Computed properties of LaPd3Se4 (Pm-3n)

The starting structure is that of LaPd3S4 (Pm-3n), with S replaced by Se.

Quantum ESPRESSO relaxed the cell in PBE, with GBRV 1.5 ultrasoft PBE pseudopotentials, cutoffs of 40 Ry for the orbitals and 320 Ry for the density, and Gaussian smearing of 0.02 eV. A copy was also relaxed with the machine-learned potential PET-MAD-S 1.6.

Computing times, on virtual CPUs of a shared server
Method | k-points | One run
PBE (Quantum ESPRESSO) | 3×3×3 | 3.5 min on 4 CPUs
PET-MAD-S 1.6 | n/a | under 1 s on 1 CPU
One run is the wall time to compute the 16-atom cell from scratch, at fixed geometry with those k-points, plus any analysis of its bands, orbitals and charges, which differs between methods.

The crystal is cubic (Pm-3n). Its primitive cell in POSCAR format:
LaPd3Se4
1.0
0 -5.038 5.038
0 5.038 5.038
-7.1248 0 0
Se Pd La
8 6 2
Direct
0.75 0.25 0.25
0.25 0.25 0.75
0.25 0.75 0.25
0.75 0.75 0.75
0.25 0.75 0.75
0.75 0.75 0.25
0.25 0.25 0.25
0.75 0.25 0.75
0.75 0 0.5
0.5 0.75 0
0 0.5 0.75
0 0.5 0.25
0.25 0 0.5
0.5 0.25 0
0.5 0.5 0.5
0 0 0

La has 8 Se at 3.09 Å; Pd has 4 Se at 2.52 Å.

Formation energy (eV/atom): PBE gives −0.849, PET-MAD-S 1.6 gives −0.994
Volume per atom (Å³): PBE gives 22.60, PET-MAD-S 1.6 gives 22.00
Bulk modulus (GPa): PET-MAD-S 1.6 gives 97
Highest TO phonon at Γ (cm⁻¹): PET-MAD-S 1.6 gives 242

It has no band gap in PBE.

At 0 K, PBE in the program VASP finds it unstable, with imaginary vibration at the zone centre (down to 29i cm⁻¹).